Relaxed structures: HfZr2VN4

A uniaxial stress strained HfZr2VN4 along [100]. Positive strain is tensile. Indices refer to the conventional cell of the ordered crystal (Cm). On the hexagonal axes of the simpler crystal in which V and Hf aren't told apart, [100] is of the type <10-10>. The atoms and the rest of the lattice relaxed, so that the only stress is the imposed one.

HfZr2VN4 (Cm), -1.5% uniaxial strain along [100], spin-polarized, relaxed in PBEsol:
{"group": "Cm", "cell": {"a": 5.376, "b": 3.166, "c": 10.338, "beta": 99.68}, "sites": [["Hf", "2a", 0.4957, 0, 0.4866], ["N", "2a", 0.121, 0, 0.3636], ["N", "2a", 0.1277, 0.5, 0.8836], ["N", "2a", 0.3706, 0.5, 0.6121], ["N", "2a", 0.3809, 0, 0.1418], ["V", "2a", 0.2505, 0.5, 0.2493], ["Zr", "2a", 0.0039, 0, 0.0134], ["Zr", "2a", 0.2498, 0, 0.7497]]}

HfZr2VN4 (Cm), -1.5% uniaxial strain along [100], spin-polarized, relaxed in r2SCAN:
{"group": "Cm", "cell": {"a": 5.432, "b": 3.223, "c": 10.421, "beta": 99.69}, "sites": [["Hf", "2a", 0.4944, 0, 0.4876], ["N", "2a", 0.123, 0, 0.3696], ["N", "2a", 0.1285, 0.5, 0.8837], ["N", "2a", 0.3698, 0.5, 0.6116], ["N", "2a", 0.3787, 0, 0.1359], ["V", "2a", 0.2505, 0.5, 0.2494], ["Zr", "2a", 0.0056, 0, 0.012], ["Zr", "2a", 0.2495, 0, 0.7502]]}

HfZr2VN4 (Cm), -0.75% uniaxial strain along [100], spin-polarized, relaxed in PBEsol:
{"group": "Cm", "cell": {"a": 5.417, "b": 3.16, "c": 10.322, "beta": 99.91}, "sites": [["Hf", "2a", 0.4959, 0, 0.4865], ["N", "2a", 0.1213, 0, 0.3638], ["N", "2a", 0.1277, 0.5, 0.8836], ["N", "2a", 0.3707, 0.5, 0.6121], ["N", "2a", 0.3805, 0, 0.1416], ["V", "2a", 0.2504, 0.5, 0.2492], ["Zr", "2a", 0.0037, 0, 0.0134], ["Zr", "2a", 0.2498, 0, 0.7497]]}

HfZr2VN4 (Cm), -0.75% uniaxial strain along [100], spin-polarized, relaxed in r2SCAN:
{"group": "Cm", "cell": {"a": 20.59, "b": 3.218, "c": 5.473, "beta": 95.3}, "sites": [["Hf", "2a", 0.2562, 0, 0.7508], ["Hf", "2a", 0.2562, 0.5, 0.2508], ["N", "2a", 0.0582, 0.5, 0.1866], ["N", "2a", 0.0582, 0, 0.6866], ["N", "2a", 0.1941, 0, 0.0641], ["N", "2a", 0.1941, 0.5, 0.5641], ["N", "2a", 0.3151, 0.5, 0.9384], ["N", "2a", 0.3151, 0, 0.4384], ["N", "2a", 0.4322, 0.5, 0.3105], ["N", "2a", 0.4322, 0, 0.8104], ["V", "2a", 0.3753, 0, 0.1256], ["V", "2a", 0.3753, 0.5, 0.6259], ["Zr", "2a", 0.1249, 0.5, 0.8745], ["Zr", "2a", 0.1249, 0, 0.3745], ["Zr", "2a", 0.494, 0, 0.4994], ["Zr", "2a", 0.494, 0.5, 0.9994]]}

HfZr2VN4 (Cm), +0.75% uniaxial strain along [100], spin-polarized, relaxed in PBEsol:
{"group": "Cm", "cell": {"a": 5.499, "b": 3.149, "c": 10.286, "beta": 100.34}, "sites": [["Hf", "2a", 0.0037, 0.5, 0.5136], ["N", "2a", 0.1204, 0.5, 0.8588], ["N", "2a", 0.1292, 0, 0.3878], ["N", "2a", 0.3723, 0, 0.1165], ["N", "2a", 0.3779, 0.5, 0.6358], ["V", "2a", 0.2498, 0, 0.7508], ["Zr", "2a", 0.25, 0.5, 0.2502], ["Zr", "2a", 0.4968, 0.5, 0.9865]]}

HfZr2VN4 (Cm), +0.75% uniaxial strain along [100], spin-polarized, relaxed in r2SCAN:
{"group": "Cm", "cell": {"a": 5.556, "b": 3.208, "c": 10.373, "beta": 100.24}, "sites": [["Hf", "2a", 0.495, 0, 0.4877], ["N", "2a", 0.124, 0, 0.3703], ["N", "2a", 0.1283, 0.5, 0.8835], ["N", "2a", 0.3702, 0.5, 0.6119], ["N", "2a", 0.3774, 0, 0.1352], ["V", "2a", 0.2504, 0.5, 0.2494], ["Zr", "2a", 0.0048, 0, 0.0118], ["Zr", "2a", 0.2499, 0, 0.7503]]}

HfZr2VN4 (Cm), +1.5% uniaxial strain along [100], spin-polarized, relaxed in PBEsol:
{"group": "Cm", "cell": {"a": 5.54, "b": 3.145, "c": 10.266, "beta": 100.55}, "sites": [["Hf", "2a", 0.0035, 0.5, 0.5137], ["N", "2a", 0.1208, 0.5, 0.8589], ["N", "2a", 0.129, 0, 0.3877], ["N", "2a", 0.3723, 0, 0.1165], ["N", "2a", 0.3775, 0.5, 0.6357], ["V", "2a", 0.2499, 0, 0.7509], ["Zr", "2a", 0.2499, 0.5, 0.2502], ["Zr", "2a", 0.497, 0.5, 0.9864]]}

HfZr2VN4 (Cm), +1.5% uniaxial strain along [100], spin-polarized, relaxed in r2SCAN:
{"group": "Cm", "cell": {"a": 5.597, "b": 3.204, "c": 10.357, "beta": 100.4}, "sites": [["Hf", "2a", 0.0048, 0.5, 0.5123], ["N", "2a", 0.123, 0.5, 0.8651], ["N", "2a", 0.1296, 0, 0.3879], ["N", "2a", 0.3718, 0, 0.1167], ["N", "2a", 0.3756, 0.5, 0.6295], ["V", "2a", 0.2497, 0, 0.7506], ["Zr", "2a", 0.25, 0.5, 0.2496], ["Zr", "2a", 0.4956, 0.5, 0.9883]]}

HfZr2VN4 (Cm), +1.5% uniaxial strain along [100], other dimensions held, spin-polarized, relaxed in PBEsol:
{"group": "Cm", "cell": {"a": 5.54, "b": 3.154, "c": 10.309, "beta": 100.28}, "sites": [["Hf", "2a", 0.0033, 0.5, 0.5135], ["N", "2a", 0.1211, 0.5, 0.8592], ["N", "2a", 0.1291, 0, 0.3878], ["N", "2a", 0.3724, 0, 0.1165], ["N", "2a", 0.3772, 0.5, 0.6353], ["V", "2a", 0.2499, 0, 0.7509], ["Zr", "2a", 0.2499, 0.5, 0.2502], ["Zr", "2a", 0.4972, 0.5, 0.9866]]}

HfZr2VN4 (Cm), +1.5% uniaxial strain along [100], other dimensions held, spin-polarized, relaxed in r2SCAN:
{"group": "Cm", "cell": {"a": 5.597, "b": 3.213, "c": 10.394, "beta": 100.21}, "sites": [["Hf", "2a", 0.0049, 0.5, 0.5122], ["N", "2a", 0.1232, 0.5, 0.8654], ["N", "2a", 0.1297, 0, 0.388], ["N", "2a", 0.3717, 0, 0.1166], ["N", "2a", 0.3754, 0.5, 0.6291], ["V", "2a", 0.2497, 0, 0.7506], ["Zr", "2a", 0.25, 0.5, 0.2496], ["Zr", "2a", 0.4955, 0.5, 0.9885]]}
